Relaxed structures: Te

In pure Te, one Te atom in 27 was replaced by P, I or Bi. All runs used one cell of 27 atoms, in which the atoms and the lattice relaxed.

Te (P3121), relaxed in PBE+D3(BJ) (GPAW):
{"group": "P3_121", "cell": {"a": 4.361, "c": 5.924}, "sites": [["Te", "3a", 0, 0.7221, "2/3"]]}

I substituting for Te in Te (P3121), 1 in 27, relaxed in PBE+D3(BJ) (GPAW):
27
Lattice="0 7.4351 6.1009 -6.4393 3.7076 -6.0909 -6.4393 -3.7076 6.0909" pbc="T T T"
I -5.486 3.71 -4.059
Te -7.218 4.858 -1.758
Te -7.056 2.688 0.033
Te -2.709 2.68 -0.014
Te -4.886 6.395 0.003
Te -9.151 6.395 0.067
Te -7.381 0.002 2.031
Te -3.075 0.002 2.031
Te -9.517 3.736 2.038
Te -0.892 3.691 1.998
Te -3.078 7.412 2.035
Te -5.228 3.734 2.07
Te -7.331 7.456 2.074
Te -4.849 1.075 4.046
Te -2.712 4.752 4.006
Te -9.139 1.039 4.08
Te -11.325 4.752 4.069
Te -7.028 4.773 4.097
Te -4.846 8.402 4.106
Te -9.148 8.467 4.086
Te -0.779 6.289 5.831
Te -4.846 -0.962 6.057
Te -7.028 2.667 6.067
Te -9.139 6.401 6.084
Te -4.849 6.364 6.118
Te -5.228 3.706 8.093
Te -7.056 4.751 10.131

Bi substituting for Te in Te (P3121), 1 in 27, relaxed in PBE+D3(BJ) (GPAW):
27
Lattice="0 7.9129 5.9337 -6.4954 3.7681 -5.6876 -6.4954 -3.7681 5.6876" pbc="T T T"
Bi -5.135 3.81 -3.764
Te -7.104 4.98 -1.847
Te -7.107 2.785 0.074
Te -2.781 2.772 0.072
Te -11.443 2.686 0.163
Te -4.978 6.644 0.169
Te -7.104 10.553 0.252
Te -7.333 0.042 1.923
Te -3.11 0.042 1.923
Te -9.643 3.937 2.028
Te -5.278 3.932 1.985
Te -1.004 3.919 2.019
Te -7.499 7.846 2.074
Te -3.147 7.827 2.065
Te -9.183 1.221 3.829
Te -4.935 1.212 3.797
Te -11.473 5.121 3.924
Te -7.085 5.093 3.908
Te -2.864 5.061 3.891
Te -4.948 9.078 3.93
Te -9.276 8.993 4.021
Te -7.085 2.904 5.872
Te -2.864 2.935 5.889
Te -9.183 6.775 5.951
Te -4.935 6.785 5.984
Te -5.278 4.065 7.796
Te -7.107 5.211 9.707
